Crystal record: Rb3Cs3Cd6AsP5 (P31m)

Rb3Cs3Cd6AsP5 was derived from RbKCd2P2 (P-3m1) by replacing 16.7% of the P by As in an ordered pattern, then replacing K by Cs.

How was it computed?
Structure relaxed by HSE06 in the program VASP. Relaxed separately: r2SCAN (VASP) and the machine-learned potential PET-OMat-S.

Computing times, on virtual CPUs of a shared Intel Xeon server
Method | k-points | One run
HSE06 (VASP) | 2×2×2 | 7 min on 8 CPUs
r2SCAN (VASP) | 3×3×2 | 4.4 min on 2 CPUs
r2SCAN+D4 (VASP) | 3×3×2 | 7.9 min on 2 CPUs
MS0 (VASP) | 3×3×2 | 8 min on 1 CPU
SCAN0 (VASP) | 2×2×1 | 6.1 min on 2 CPUs
PET-OMat-S | n/a | under 1 s on 1 CPU
One run is the wall time to compute the 18-atom cell from scratch, at fixed geometry with those k-points, plus any analysis of its bands, orbitals and charges, which differs between methods. Semilocal runs correct the energies, forces and stresses of HSE06 (VASP) for a coarse k-mesh, and a single run's time leaves them out.

The formation energy's elemental references include orthorhombic P. The HSE06 k-mesh is coarse, which can put its gap about 0.05 eV off.

Where are the atoms?
data_Rb3Cs3Cd6AsP5
_symmetry_space_group_name_H-M 'P31m'
_symmetry_Int_Tables_number 157
_cell_length_a 7.718
_cell_length_b 7.718
_cell_length_c 11.213
_cell_angle_alpha 90
_cell_angle_beta 90
_cell_angle_gamma 120
loop_
_atom_site_label
_atom_site_fract_x
_atom_site_fract_y
_atom_site_fract_z
As1 0 0 0.2421
P1 0.3333 0.6667 0.241
P2 0 0.6667 0.7586
Cs1 0 0.3337 0.5011
Rb1 0 0.333 0.999
Cd1 0 0 0.7597
Cd2 0.3333 0.6667 0.7598
Cd3 0 0.6586 0.2402

What is known of its stability?
At 0 K, PET-OMat-S finds no imaginary vibration in a supercell of 72 atoms.

What does the calculation predict?
Property | Method and value
Band gap (eV) | HSE06 gives 0.86, r2SCAN gives 0.56
Formation energy (eV/atom) | HSE06 gives −0.385, r2SCAN gives −0.461, PET-OMat-S gives −0.337
Volume per atom (Å³) | HSE06 gives 32.14, r2SCAN gives 31.81, PET-OMat-S gives 32.94
Bulk modulus (GPa) | PET-OMat-S gives 24

In HSE06 the gap is direct; the conduction edge is mainly Cd s and P s. SCAN0 typically makes a semiconductor's gap 0.7 eV too wide. The hybrid SCAN0 in the program VASP disagrees on the band gap, giving 1.60 eV. Local-orbital LDA in the program SIESTA disagrees on the band gap, giving 0.02 eV.